Computed properties of MgAg2C2O6 (P-3)

MgAg2C2O6 was derived from CaAg2C2O6 (P-3) by replacing Ca by Mg.

Structure relaxed by r2SCAN+rVV10 in the program VASP. Also run on that structure: the hybrid HSE06 (VASP) and mBEEF (VASP). Relaxed separately: rev-vdW-DF2 (VASP).

Computing times, on virtual CPUs of a shared Intel Xeon server
Method | k-points | One run
r2SCAN+rVV10 (VASP) | 6×6×4 | 4.2 min on 1 CPU
rev-vdW-DF2 (VASP) | 6×6×4 | 1.7 min on 1 CPU
SCAN (VASP) | 6×6×4 | 3.4 min on 1 CPU
mBEEF (VASP) | 6×6×4 | 4.3 min on 1 CPU
DSH (VASP) | 3×3×3 | 3.6 min on 8 CPUs
HSE06 (VASP) | 3×3×3 | 2.9 min on 8 CPUs
HSE06+BSE (VASP) | 7×7×5 | 31 min on 16 CPUs
One run is the wall time to compute the 11-atom cell from scratch, at fixed geometry with those k-points, plus any analysis of its bands, orbitals and charges, which differs between methods. One run of DSH (VASP) leaves out the run for its permittivity. The time of a method with +BSE in its name includes its semilocal bands and screening, but not the run whose gap it borrows.

A machine-learned potential finds that this structure, once disturbed, distorts and gains at least 56 meV per atom. The formation energy's elemental references include diamond-cubic C. mBEEF is a meta-GGA that was fitted to molecules, solids and adsorption together. mBEEF typically makes a semiconductor's gap 0.5 eV too narrow.

Band gap (eV): r2SCAN+rVV10 gives 2.11, HSE06 gives 3.55, rev-vdW-DF2 gives 1.67, mBEEF gives 2.38
Formation energy (eV/atom): r2SCAN+rVV10 gives −1.446, rev-vdW-DF2 gives −1.391
Volume per atom (Å³): r2SCAN+rVV10 gives 11.61, rev-vdW-DF2 gives 12.03
Harmonic-mean electron mass (m_e): r2SCAN+rVV10 gives 0.638, rev-vdW-DF2 gives 0.682, mBEEF gives 0.654

In r2SCAN+rVV10 the gap is indirect; the valence edge is mainly Ag d and O p. The hybrid DSH in the program VASP disagrees on the band gap, giving 5.38 eV. Excitons were added by the Bethe-Salpeter equation (HSE06+BSE, in VASP), on r2SCAN bands moved rigidly to the gap of HSE06. In tests, such excitons' binding energies lay 10 to 90% above those of published calculations. The ions are held still. In a polar crystal their screening weakens the real binding, at times severalfold if it is well under 1 eV. The equation's k-mesh and limited bands can put its refractive index 5% off, or 10% near the absorption edge. HSE06's gap is often 1 to 3 eV too narrow in a wide-gap crystal, and about 1 eV in a thin film, which puts the excitons too low by as much, and an index up to 15% too high. In HSE06+BSE, the lowest direct exciton's binding energy is 1.17 eV, the lowest bright exciton's energy is 3.15 eV and the mean refractive index at 589 nm is 1.83. The binding energy counts from the smallest direct gap, and that exciton is bright.

Trigonal, P-3 (No. 147), with a = 5.062 Å, c = 5.753 Å
C 2d (2/3, 1/3, 0.204)
O 6g (0.3805, 0.2519, 0.207)
Mg 1a (0, 0, 0)
Ag 2d (1/3, 2/3, 0.316)

Mg has 6 O at 2.07 Å; Ag has 3 O at 2.31 Å; C has 3 O at 1.29 Å.